Computed properties of CrWNi6 (P4/mmm)

CrWNi6 was derived from CrNi3 (P4/mmm) by making a 1 + 1 superlattice of Cr and W (001) planes.

r2SCAN: meta-GGA DFT (VASP), gave the structure
PBEsol: plane-wave DFT (VASP), relaxed for itself
PET-OMat-S: machine-learned potential, relaxed for itself
GAM: plane-wave DFT (VASP), relaxed for itself

Computing times, on virtual CPUs of a shared Intel Xeon server
Method | k-points | One run
r2SCAN (VASP) | 16×16×3 | not given
r2SCAN (GPAW) | 16×16×3 | 4.1 min on 8 CPUs
PBEsol (VASP) | 16×16×3 | not given
GAM (VASP) | 16×16×3 | not given
LAK (VASP) | 16×16×3 | not given
PET-OMat-S | n/a | under 1 s on 1 CPU
One run is the wall time to compute the 8-atom cell from scratch, at fixed geometry with those k-points, plus any analysis of its bands, orbitals and charges, which differs between methods.

The properties listed below are for a state with no moment on Cr or Ni. GAM is a nonseparable gradient functional of the Minnesota family, made for molecules, including those with transition metals. The density of states is a broadened average over interpolated bands, and can be 20% or more from the value at the Fermi level itself. The k-mesh alone can make changes of about 3% in the density of states, so its trend here is hardly resolved.

The crystal is tetragonal (P4/mmm). Its primitive cell in extended XYZ format, in Å:
8
Lattice="2.5327 0 0 0 2.5327 0 0 0 14.0299" pbc="T T T"
W 0 0 0
Cr 0 0 7.015
Ni 0 0 3.622
Ni 0 0 10.408
Ni 1.266 1.266 1.922
Ni 1.266 1.266 8.697
Ni 1.266 1.266 5.333
Ni 1.266 1.266 12.108

Formation energy (eV/atom): r2SCAN gives 0.144, PBEsol gives 0.038, PET-OMat-S gives 0.055, GAM gives 0.135
Volume per atom (Å³): r2SCAN gives 11.25, PBEsol gives 11.15, PET-OMat-S gives 11.56, GAM gives 11.64
Bulk modulus (GPa): PET-OMat-S gives 209
Density of states within 0.4 eV of E_F (states/eV per atom): r2SCAN gives 1.43, PBEsol gives 1.50, GAM gives 1.65

It has no band gap in r2SCAN, and the states at the Fermi level are mainly Ni d.

At 0 K, PET-OMat-S finds no imaginary vibration at the zone centre. In r2SCAN it is unstable against its elements.